Relaxed structures: RbK2LaBr6

One point defect at a time was put into RbK2LaBr6: La vacancy; K-on-La antisite; K interstitial. The perfect cell has 40 atoms. Its lattice was held, and the atoms relaxed.

A neutral La vacancy in RbK2LaBr6 (R3), 40-atom cell, spin-polarized, relaxed in r2SCAN:
{"group": "R3", "cell": {"a": 16.431, "c": 21.409}, "sites": [["Br", "9b", 0.0026, 0.6506, 0.3995], ["Br", "9b", 0.0061, 0.836, 0.8885], ["Br", "9b", 0.0317, 0.1905, 0.733], ["Br", "9b", 0.032, 0.3473, 0.8928], ["Br", "9b", 0.1499, 0.0118, 0.4327], ["Br", "9b", 0.1571, 0.6739, 0.897], ["Br", "9b", 0.1735, 0.103, 0.552], ["Br", "9b", 0.1737, 0.4634, 0.7265], ["K", "3a", 0, 0, 0.318], ["K", "3a", 0, 0, 0.7968], ["K", "9b", 0.027, 0.5086, 0.7945], ["K", "9b", 0.0325, 0.5183, 0.2717], ["La", "9b", 0.0023, 0.5104, 0.4862], ["Rb", "3a", 0, 0, 0.9917], ["Rb", "9b", 0.0129, 0.4921, 0.0041]]}

A neutral La vacancy in RbK2LaBr6 (R3), 40-atom cell, spin-polarized, relaxed in PBEsol:
{"group": "R3", "cell": {"a": 16.284, "c": 21.183}, "sites": [["Br", "9b", 0.0031, 0.6501, 0.3994], ["Br", "9b", 0.0055, 0.8363, 0.8877], ["Br", "9b", 0.0321, 0.1919, 0.7332], ["Br", "9b", 0.0325, 0.3479, 0.8927], ["Br", "9b", 0.1491, 0.0115, 0.433], ["Br", "9b", 0.1559, 0.6736, 0.8972], ["Br", "9b", 0.1735, 0.1002, 0.5524], ["Br", "9b", 0.1747, 0.4631, 0.7266], ["K", "3a", 0, 0, 0.3176], ["K", "3a", 0, 0, 0.7951], ["K", "9b", 0.0271, 0.5084, 0.7939], ["K", "9b", 0.032, 0.5181, 0.2722], ["La", "9b", 0.0022, 0.5106, 0.4867], ["Rb", "3a", 0, 0, 0.9917], ["Rb", "9b", 0.0126, 0.4918, 0.0045]]}

A neutral K interstitial in RbK2LaBr6 (R3), 40-atom cell, spin-polarized, relaxed in r2SCAN:
{"group": "R3", "cell": {"a": 16.431, "c": 21.409}, "sites": [["Br", "9b", 0.0022, 0.3244, 0.7217], ["Br", "9b", 0.0111, 0.6447, 0.905], ["Br", "9b", 0.0237, 0.1751, 0.2386], ["Br", "9b", 0.0322, 0.8552, 0.4106], ["Br", "9b", 0.1494, 0.6695, 0.3892], ["Br", "9b", 0.1502, 0.0176, 0.8876], ["Br", "9b", 0.1551, 0.459, 0.2321], ["Br", "9b", 0.1615, 0.142, 0.0572], ["K", "3a", 0, 0, 0.1536], ["K", "3a", 0, 0, 0.3269], ["K", "3a", 0, 0, 0.7774], ["K", "9b", 0.0008, 0.5042, 0.2924], ["K", "9b", 0.0026, 0.5072, 0.7858], ["La", "3a", 0, 0, 0.9737], ["La", "9b", 0.0048, 0.5003, 0.9923], ["Rb", "3a", 0, 0, 0.5189], ["Rb", "9b", 0.0029, 0.4963, 0.4976]]}

A neutral K interstitial in RbK2LaBr6 (R3), 40-atom cell, spin-polarized, relaxed in PBEsol:
{"group": "R3", "cell": {"a": 16.284, "c": 21.183}, "sites": [["Br", "9b", 0.0031, 0.3242, 0.2212], ["Br", "9b", 0.0128, 0.6446, 0.4054], ["Br", "9b", 0.0241, 0.1756, 0.7395], ["Br", "9b", 0.0346, 0.8567, 0.9125], ["Br", "9b", 0.1463, 0.6689, 0.8896], ["Br", "9b", 0.149, 0.0196, 0.3857], ["Br", "9b", 0.1559, 0.4584, 0.7326], ["Br", "9b", 0.1585, 0.138, 0.5561], ["K", "3a", 0, 0, 0.273], ["K", "3a", 0, 0, 0.6554], ["K", "3a", 0, 0, 0.8285], ["K", "9b", 0.0015, 0.505, 0.791], ["K", "9b", 0.0023, 0.5074, 0.2854], ["La", "3a", 0, 0, 0.472], ["La", "9b", 0.0052, 0.5004, 0.493], ["Rb", "3a", 0, 0, 0.0203], ["Rb", "9b", 0.003, 0.4955, 0.9985]]}
